Crystal record: CrBrI2 (Cmcm)

This crystal was derived from TiBrI2 (Ama2) by replacing Ti by Cr, then relaxing it anew from a structure of space group Cmcm.

How was it computed?
Our DFT code relaxed the cell in r2SCAN+rVV10, with our DFT code's soft PAW datasets, plane waves to 500 eV, Gaussian smearing of 0.02 eV. That geometry also served for the hybrid HSE06 (our DFT code). A copy was also relaxed with rVV10 (our DFT code).

Computing times, on virtual CPUs of a shared AMD EPYC server
Method | k-points | One run
r2SCAN+rVV10 (our DFT code) | 4×4×4 | 57 s on 2 CPUs
r2SCAN+rVV10 (VASP) | 4×4×4 | not given
rVV10 (our DFT code) | 4×4×4 | 51 s on 1 CPU
r2SCAN (VASP) | 4×4×4 | not given
N12-SX (VASP) | 3×3×3 | not given
HSE06 (our DFT code) | 3×3×3 | 74 s on 2 CPUs
PBEsol+DMFT (w2dynamics) | 6×6×6 | not given
One run is the wall time to compute the 8-atom cell from scratch, at fixed geometry with those k-points, plus any analysis of its bands, orbitals and charges, which differs between methods. Semilocal runs correct the energies, forces and stresses of N12-SX (VASP) and HSE06 (our DFT code) for a coarse k-mesh, and a single run's time leaves them out. DMFT's k-points and times are for primitive cells, which can have fewer atoms, and one run covers its bands and all the iterations of its loop.

Spin-orbit coupling is left out of the properties listed below, though the crystal holds I. The formation energy's elemental references include the Br2 molecule and the I2 molecule. The HSE06 k-mesh is coarse, which can put its gap about 0.05 eV off. Bulk CrBrI2 (Cmcm) was computed with parallel spins. At its relaxed geometry under rVV10, the lower of two antiparallel starts ends about 55 meV per magnetic atom lower, so the moment, gap and stability given are not the ground state's.

Where are the atoms?
The crystal is orthorhombic (Cmcm). Its primitive cell in extended XYZ format, in Å:
8
Lattice="6.0954 -3.3573 0 6.0954 3.3573 0 0 0 6.475" pbc="T T T"
Cr 0 0 0
Cr 0 0 3.238
Br 6.095 1.443 1.619
Br 6.095 -1.443 4.856
I 7.962 -2.194 1.619
I 4.228 2.194 4.856
I 7.962 2.194 4.856
I 4.228 -2.194 1.619

What does the calculation predict?
Method | Band gap (eV) | Formation energy (eV/atom) | Spin moment per atom (μB) | Volume per atom (Å³)
r2SCAN+rVV10 | 1.03 | −1.029 | 0.75 | 33.13
HSE06 | 1.56 | n/a | 0.75 | n/a
rVV10 | 0.79 | −0.845 | 0.75 | 32.90

In r2SCAN+rVV10 the valence edge is mainly I p; the conduction edge is mainly Cr d and I p. The hybrid N12-SX in the program VASP disagrees on the band gap, giving 1.99 eV. Dynamical mean-field theory (PBEsol+DMFT in w2dynamics; U = 5.7 eV and J = 0.7 eV on Cr d; a static U of 3 eV on Br p and 3 eV on I p) describes the paramagnet at 600 K. Such results depend on U and J, and a gap is typically 0.6 eV off. The paramagnet is an insulator, whose states are 29% Cr d just below the gap and 49% just above. It has a gap of about 1.2 eV and unscreened d moments of up to 3.3 μB.

What is known of its stability?
At 0 K, rVV10 finds almost no stiffness against one strain.